Relaxed structures from a DFT study of interstitial H in SrBi2Ta2O9 (Cmc21)

They can include metastable forms and reference structures, such as a clean host or a free molecule. Learned potentials proposed many of the starting structures, and made any amorphous part.

A periodic cell (Bi16HO72Sr8Ta16, charge -1), relaxed in DD-RSH-CAM:
113
Lattice="0 0 -11.1166 0 11.1055 -5.5583 12.5713 -2.7764 0" pbc="T T T"
O 10.521 8.369 -15.493
O 1.682 8.361 -15.429
O 6.225 8.534 -15.124
O 12.555 3.921 -14.126
O 8.68 4.571 -14.145
O 3.885 7.333 -14.127
Ta 10.516 4.183 -14.011
Ta 2.061 6.938 -13.997
Sr 0.007 9.745 -14.01
Bi 5.039 3.969 -13.469
Bi 7.55 6.764 -13.41
Bi 5.016 9.514 -13.414
O 10.507 2.733 -12.722
O 2.054 5.481 -12.74
O 10.897 5.515 -12.651
O 10.513 8.281 -12.715
O 1.655 2.72 -12.647
O 1.638 8.225 -12.62
O 6.278 2.638 -12.42
O 6.35 5.388 -12.355
O 6.213 8.151 -12.349
O 8.69 0.996 -11.363
O 3.895 3.755 -11.389
O 8.673 6.573 -11.373
O 3.872 9.332 -11.39
O 12.57 1.621 -11.323
O 12.546 7.154 -11.267
Sr 0.052 1.378 -11.158
Ta 10.516 1.373 -11.235
Ta 2.066 4.125 -11.202
Sr 12.568 4.134 -11.207
Ta 10.509 6.931 -11.223
Ta 2.039 9.696 -11.244
Bi 5.018 1.609 -10.715
Bi 7.557 4.38 -10.68
Bi 7.57 -1.152 -10.62
Bi 5.024 7.146 -10.634
O 2.067 5.603 -9.95
O 2.102 0.043 -9.922
O 10.903 0.031 -9.879
O 10.507 2.811 -9.938
O 10.874 5.574 -9.874
O 1.666 8.357 -9.868
O 10.495 8.369 -9.938
O 1.681 2.841 -9.846
O 6.359 0.205 -9.569
O 6.237 2.992 -9.635
O 6.343 5.727 -9.579
O 6.222 8.512 -9.565
O 3.931 1.877 -8.884
O 8.704 -0.987 -8.586
O 8.676 4.542 -8.585
O 3.897 7.304 -8.6
O 0.002 1.17 -8.516
Sr 12.568 1.406 -8.458
O 12.565 3.931 -8.539
Ta 10.555 -1.371 -8.44
Ta 10.502 4.175 -8.448
Ta 2.065 6.968 -8.447
Sr 0.01 9.724 -8.434
Ta 2.191 1.405 -8.301
Bi 7.551 1.158 -7.874
Bi 5.056 3.973 -7.948
Bi 7.558 6.724 -7.854
Bi 5.062 9.535 -7.868
O 1.901 -0.232 -7.258
O 10.49 2.727 -7.161
O 2.059 5.516 -7.158
O 10.522 8.277 -7.167
O 10.895 -0.029 -7.083
O 1.564 2.82 -7.117
O 10.898 5.515 -7.095
O 1.689 8.292 -7.092
O 6.163 2.556 -6.86
O 6.341 -0.183 -6.786
H 3.309 1.381 -6.848
O 6.363 5.347 -6.813
O 6.225 8.129 -6.794
O 8.675 0.993 -5.793
O 3.874 3.754 -5.795
O 8.687 6.584 -5.815
O 3.908 9.34 -5.791
O 0.011 9.953 -5.755
Sr 12.558 -1.408 -5.66
Ta 10.507 1.388 -5.665
O 12.546 1.659 -5.724
Ta 2.053 4.159 -5.679
Sr 0.017 6.944 -5.666
Ta 10.521 6.939 -5.674
Ta 2.085 9.737 -5.636
Bi 4.979 1.635 -5.173
Bi 7.56 -1.167 -5.065
Bi 7.561 4.384 -5.062
Bi 5.027 7.184 -5.08
O 2.076 0.048 -4.416
O 10.459 2.823 -4.374
O 2.064 5.596 -4.385
O 10.899 0.035 -4.313
O 1.657 2.807 -4.326
O 10.891 5.582 -4.327
O 6.359 0.164 -3.984
O 6.228 3.003 -4.049
O 6.363 5.767 -4.018
O 8.698 -1.016 -3.03
O 0 1.139 -3.01
O 3.876 1.811 -3.013
Ta 10.528 -1.376 -2.888
Ta 2.064 1.403 -2.898
Sr 0.015 4.18 -2.882
Bi 7.551 1.18 -2.349
O 2.069 -0.053 -1.618
O 10.914 -0.044 -1.532
O 6.394 -0.201 -1.255
